Crystal record: HfIn2F8 (C2/m)

This crystal was built from TiGa2F8 (C2/m) by replacing Ti by Hf, then replacing Ga by In.

How was it computed?
We optimised the atoms and lattice with plane-wave PBEsol in GPAW, keeping the symmetry. We then ran G0W0@r2SCAN (VASP) on the result. For comparison we relaxed it with the machine-learned potential PET-MAD-S 1.6.

Computing times, on virtual CPUs of a shared Intel Xeon server
Method | k-points | One run
PBEsol (GPAW) | 5×5×5 | 4.8 min on 2 CPUs
r2SCAN (VASP) | 5×5×5 | not given
MGGAC (VASP) | 5×5×5 | not given
DD-RSH-CAM (VASP) | 3×3×3 | not given
HSE06 (VASP) | 3×3×3 | not given
G0W0@r2SCAN (VASP) | 2×2×2 | not given
evGW0@r2SCAN (VASP) | 2×2×2 | not given
G0W0+BSE (VASP) | 4×4×5 | not given
PET-MAD-S 1.6 | n/a | under 1 s on 1 CPU
One run is the wall time to compute the 11-atom cell from scratch, at fixed geometry with those k-points, plus any analysis of its bands, orbitals and charges, which differs between methods. One run of DD-RSH-CAM (VASP) leaves out the run for its permittivity. Semilocal runs correct the energies, forces and stresses of HSE06 (VASP) for a coarse k-mesh, and a single run's time leaves them out. The time of a method with +BSE in its name includes its semilocal bands and screening, but not the run whose gap it borrows.

The G0W0@r2SCAN gap is rough, as its basis and k-mesh aren't fully converged.

Where are the atoms?
{"space_group": "C2/m (No. 12)", "abc_angstrom": [9.052, 7.43, 5.749], "angles": [90, 90.11, 90], "sites": [["F", "4i", 0.2054, 0, 0.1321], ["F", "4i", 0.3627, 0, 0.5502], ["F", "8j", 0.4405, 0.3054, 0.2245], ["Hf", "2a", 0, 0, 0], ["In", "4i", 0.4472, 0, 0.2188]]}

What is known of its stability?
At 0 K, PBEsol finds no imaginary vibration at the zone centre, though r2SCAN in the program VASP finds almost no stiffness against one strain.

What does the calculation predict?
Band gap (eV): PBEsol gives 3.31, G0W0@r2SCAN gives 6.32
Formation energy (eV/atom): PBEsol gives −2.908, PET-MAD-S 1.6 gives −3.203
Volume per atom (Å³): PBEsol gives 17.57, PET-MAD-S 1.6 gives 17.15
Bulk modulus (GPa): PBEsol gives 33
Harmonic-mean electron mass (m_e): PBEsol gives 0.911
Harmonic-mean hole mass (m_e): PBEsol gives 1.37

In PBEsol the gap is direct; the valence edge is mainly F p and In s; the conduction edge is mainly In s and F p. The self-consistent evGW0@r2SCAN in the program VASP gives a band gap of 6.63 eV. Excitons were added by the Bethe-Salpeter equation (G0W0+BSE, in VASP), on PBEsol bands moved rigidly to the gap of G0W0@r2SCAN. In tests, such excitons' binding energies lay up to 35% above those of published calculations. The ions are held still. In a polar crystal their screening weakens the real binding, at times severalfold if it is well under 1 eV. The equation's k-mesh and limited bands can put its refractive index 5% off, or 10% near the absorption edge. Too narrow a borrowed gap puts the excitons too low by as much, and an index too high. In G0W0+BSE, the lowest direct exciton's binding energy is 1.12 eV, the lowest bright exciton's energy is 5.20 eV and the mean refractive index at 589 nm is 1.62. The binding energy counts from the smallest direct gap, and that exciton is bright.